Computed properties of WMoRu5Ir (P1)

This crystal was derived from WMoRu5Ag (Amm2; itself made from MoRu3 by substitution) by replacing Ag by Ir, then rearranging the Mo and W atoms into a pattern of space group P1.

The geometry is from r2SCAN (our DFT code, 500 eV cutoff). Single-point runs followed with the hybrid HSE06 (our DFT code).

Computing times, on virtual CPUs of a shared AMD EPYC server
Method | k-points | One run
r2SCAN (our DFT code) | 5×5×5 | 5.1 min on 8 CPUs
r2SCAN (VASP) | 5×5×5 | not given
HSE06 (our DFT code) | 5×5×5 | 6.1 min on 16 CPUs
One run is the wall time to compute the 24-atom cell from scratch, at fixed geometry with those k-points, plus any analysis of its bands, orbitals and charges, which differs between methods.

HSE06 tends to make a metal's bands too wide and its moments too large, so a GGA is often nearer to measurement. The density of states is a broadened average over interpolated bands, and can be 20% or more from the value at the Fermi level itself. The k-mesh alone can make changes of about 3% in the density of states, so its trend here is hardly resolved.

The crystal is triclinic (P1). Its primitive cell in POSCAR format:
WMoRu5Ir
1.0
-4.3411 -2.7351 4.7386
-4.3407 -2.7352 -4.7382
4.341 -5.4704 -0.0002
Mo W Ru Ir
3 3 15 3
Direct
0.6665 0.334 0.0001
0.1689 0.4979 0.1663
0.8349 0.1646 0.5002
0.9997 0.6671 0.6662
0.3324 0.0005 0.3336
0.5021 0.8315 0.8335
0.3324 0.1682 0.0008
0.6656 0.5019 0.6675
0.9986 0.8351 0.3336
0.4982 0.3347 0.3326
0.8314 0.6674 0.9995
0.1651 0.0012 0.666
0.6665 0.0009 0.1664
0.9995 0.3334 0.8334
0.3329 0.6667 0.5002
0.5006 0.6654 0.1658
0.834 0.9983 0.8323
0.1669 0.3318 0.4986
0.3345 0.4991 0.8345
0.6682 0.8331 0.501
0.0018 0.1664 0.1677
0.1665 0.8335 0.9999
0.4997 0.1671 0.6665
0.8331 0.5002 0.3337

Property | r2SCAN | HSE06
Formation energy (eV/atom) | −0.147 | n/a
Volume per atom (Å³) | 14.07 | n/a
Density of states within 0.4 eV of E_F (states/eV per atom) | 0.81 | 0.63

It has no band gap in r2SCAN, and the states at the Fermi level are mainly Ru d. It has none in HSE06 either.